Relaxed structures: LiRhO2

A uniaxial stress strained LiRhO2 along [11-20]. Positive strain is tensile. The atoms and the rest of the lattice relaxed, so that the only stress is the imposed one.

LiRhO2 (R-3m), relaxed in PW91 (SIESTA):
{"group": "R-3m", "cell": {"a": 3.087, "c": 14.207}, "sites": [["Li", "3b", 0, 0, 0.5], ["O", "6c", 0, 0, 0.2576], ["Rh", "3a", 0, 0, 0]]}

LiRhO2 (R-3m), -0.8% uniaxial strain along [11-20], relaxed in PBEsol (Quantum ESPRESSO):
{"group": "C2/m", "cell": {"a": 5.301, "b": 3.026, "c": 4.978, "beta": 110.98}, "sites": [["Li", "2d", 0, 0.5, 0.5], ["O", "4i", 0.245, 0.5, 0.2283], ["Rh", "2a", 0, 0, 0]]}

LiRhO2 (R-3m), +0.8% uniaxial strain along [11-20], relaxed in PBEsol (Quantum ESPRESSO):
{"group": "C2/m", "cell": {"a": 5.266, "b": 3.075, "c": 4.943, "beta": 110.59}, "sites": [["Li", "2d", 0, 0.5, 0.5], ["O", "4i", 0.2402, 0.5, 0.2272], ["Rh", "2a", 0, 0, 0]]}

LiRhO2 (R-3m), +1.6% uniaxial strain along [11-20], relaxed in PBEsol (Quantum ESPRESSO):
{"group": "C2/m", "cell": {"a": 5.25, "b": 3.099, "c": 4.927, "beta": 110.39}, "sites": [["Li", "2d", 0, 0.5, 0.5], ["O", "4i", 0.2379, 0.5, 0.2266], ["Rh", "2a", 0, 0, 0]]}

LiRhO2 (R-3m), +1.6% uniaxial strain along [11-20], relaxed in PW91 (SIESTA):
{"group": "C2/m", "cell": {"a": 5.316, "b": 3.136, "c": 5.03, "beta": 110.19}, "sites": [["Li", "2d", 0, 0.5, 0.5], ["O", "4i", 0.2378, 0.5, 0.2259], ["Rh", "2a", 0, 0, 0]]}

LiRhO2 (R-3m), +1.6% uniaxial strain along [11-20], other dimensions held, relaxed in PBEsol (Quantum ESPRESSO):
{"group": "C2/m", "cell": {"a": 5.283, "b": 3.099, "c": 4.961, "beta": 110.79}, "sites": [["Li", "2d", 0, 0.5, 0.5], ["O", "4i", 0.2395, 0.5, 0.225], ["Rh", "2a", 0, 0, 0]]}
